Relaxed structures: MnNi2Ge2

Biaxial strain was applied to MnNi2Ge2 in the (100) plane. Positive strain is tensile. The atoms and the rest of the lattice relaxed, so that the only stress is the imposed one.

MnNi2Ge2 (Cmcm), relaxed in LDA (VASP) (doubtful):
{"group": "Cmcm", "cell": {"a": 3.96, "b": 6.671, "c": 9.616}, "sites": [["Ge", "8f", 0, 0.2662, 0.1082], ["Mn", "4c", 0, 0.0605, 0.75], ["Ni", "8f", 0, 0.3975, 0.6258]]}

MnNi2Ge2 (Cmcm), relaxed in PBE (CP2K) (doubtful):
{"group": "Cmcm", "cell": {"a": 4.059, "b": 6.853, "c": 9.919}, "sites": [["Ge", "8f", 0, 0.2673, 0.1077], ["Mn", "4c", 0, 0.0593, 0.75], ["Ni", "8f", 0, 0.3968, 0.6268]]}

MnNi2Ge2 (Cmcm), -1% biaxial strain in the (100) plane, relaxed in LDA (VASP) (doubtful):
{"group": "Cmcm", "cell": {"a": 3.998, "b": 6.604, "c": 9.52}, "sites": [["Ge", "8f", 0, 0.2604, 0.1078], ["Mn", "4c", 0, 0.0633, 0.75], ["Ni", "8f", 0, 0.4003, 0.625]]}

MnNi2Ge2 (Cmcm), -1% biaxial strain in the (100) plane, relaxed in PBE (CP2K) (doubtful):
{"group": "Cmcm", "cell": {"a": 4.099, "b": 6.781, "c": 9.83}, "sites": [["Ge", "8f", 0, 0.2622, 0.1073], ["Mn", "4c", 0, 0.0613, 0.75], ["Ni", "8f", 0, 0.399, 0.6261]]}

MnNi2Ge2 (Cmcm), -2% biaxial strain in the (100) plane, relaxed in LDA (VASP) (doubtful):
{"group": "Cmcm", "cell": {"a": 4.036, "b": 6.537, "c": 9.424}, "sites": [["Ge", "8f", 0, 0.2549, 0.1071], ["Mn", "4c", 0, 0.0661, 0.75], ["Ni", "8f", 0, 0.4029, 0.6245]]}

MnNi2Ge2 (Cmcm), -2% biaxial strain in the (100) plane, relaxed in PBE (CP2K) (doubtful):
{"group": "Cmcm", "cell": {"a": 4.138, "b": 6.713, "c": 9.73}, "sites": [["Ge", "8f", 0, 0.2578, 0.1069], ["Mn", "4c", 0, 0.063, 0.75], ["Ni", "8f", 0, 0.4004, 0.6256]]}

MnNi2Ge2 (Cmcm), -3% biaxial strain in the (100) plane, relaxed in LDA (VASP) (doubtful):
{"group": "Cmcm", "cell": {"a": 4.074, "b": 6.47, "c": 9.328}, "sites": [["Ge", "8f", 0, 0.249, 0.1062], ["Mn", "4c", 0, 0.0692, 0.75], ["Ni", "8f", 0, 0.4057, 0.6242]]}

MnNi2Ge2 (Cmcm), -3% biaxial strain in the (100) plane, relaxed in PBE (CP2K) (doubtful):
{"group": "Cmcm", "cell": {"a": 4.177, "b": 6.644, "c": 9.631}, "sites": [["Ge", "8f", 0, 0.2519, 0.1061], ["Mn", "4c", 0, 0.0664, 0.75], ["Ni", "8f", 0, 0.4034, 0.6251]]}

MnNi2Ge2 (Cmcm), -3% biaxial strain in the (100) plane, other dimensions held, relaxed in LDA (VASP) (doubtful):
{"group": "Cmcm", "cell": {"a": 3.96, "b": 6.47, "c": 9.328}, "sites": [["Ge", "8f", 0, 0.2516, 0.1062], ["Mn", "4c", 0, 0.071, 0.75], ["Ni", "8f", 0, 0.4069, 0.6241]]}

MnNi2Ge2 (Cmcm), -3% biaxial strain in the (100) plane, other dimensions held, relaxed in PBE (CP2K) (doubtful):
{"group": "Cmcm", "cell": {"a": 4.06, "b": 6.644, "c": 9.631}, "sites": [["Ge", "8f", 0, 0.2541, 0.1059], ["Mn", "4c", 0, 0.0684, 0.75], ["Ni", "8f", 0, 0.405, 0.6252]]}
